Computed properties of RbNa2Tl3I6 (C2/m)

RbNa2Tl3I6 was derived from RbTlI2 (R-3m) by replacing 66.7% of the Rb by K in an ordered pattern, then replacing K by Na.

Method
The geometry is from HSE06 (VASP, 450 eV cutoff) under symmetry constraints. Values from r2SCAN (VASP) and the machine-learned potential PET-OMAD-S follow a separate relaxation.

Computing times, on virtual CPUs of a shared Intel Xeon server
Method | k-points | One run
HSE06 (VASP) | 2×2×2 | 5.6 min on 6 CPUs
r2SCAN (VASP) | 3×3×3 | 6.2 min on 2 CPUs
MS2 (VASP) | 3×3×3 | 13 min on 1 CPU
DD-r2SCANH (VASP) | 2×2×2 | 5.4 min on 6 CPUs
PET-OMAD-S | n/a | under 1 s on 1 CPU
One run is the wall time to compute the 12-atom cell from scratch, at fixed geometry with those k-points, plus any analysis of its bands, orbitals and charges, which differs between methods. One run of DD-r2SCANH (VASP) leaves out the run for its permittivity. Semilocal runs correct the energies, forces and stresses of HSE06 (VASP) for a coarse k-mesh, and a single run's time leaves them out.

Spin-orbit coupling is left out of the properties listed below, though the crystal holds I and Tl. The formation energy's elemental references include the I2 molecule. The HSE06 k-mesh is coarse, which can put its gap about 0.05 eV off.

Properties
Band gap (eV): HSE06 gives 3.58, r2SCAN gives 3.22
Formation energy (eV/atom): HSE06 gives −1.158, r2SCAN gives −1.262, PET-OMAD-S gives −1.066
Volume per atom (Å³): HSE06 gives 42.47, r2SCAN gives 41.49, PET-OMAD-S gives 39.41
Bulk modulus (GPa): PET-OMAD-S gives 15
Harmonic-mean electron mass (m_e): HSE06 gives 0.394, r2SCAN gives 0.429

In HSE06 the gap is direct; the valence edge is mainly I p and Tl s; the conduction edge is mainly Tl p and I s. TASK in the program GPAW has no result, as it didn't converge within the allowed steps.

Stability
At 0 K, PET-OMAD-S finds no imaginary vibration at the zone centre.

Structure
data_RbNa2Tl3I6
_symmetry_space_group_name_H-M 'C2/m'
_symmetry_Int_Tables_number 12
_cell_length_a 8.556
_cell_length_b 14.7
_cell_length_c 8.59
_cell_angle_alpha 90
_cell_angle_beta 109.38
_cell_angle_gamma 90
loop_
_atom_site_label
_atom_site_fract_x
_atom_site_fract_y
_atom_site_fract_z
Rb1 0 0 0
Na1 0 0.3328 0
I1 0.7172 0 0.2272
I2 0.2573 0.1791 0.2395
Tl1 0 0.5 0.5
Tl2 0 0.1611 0.5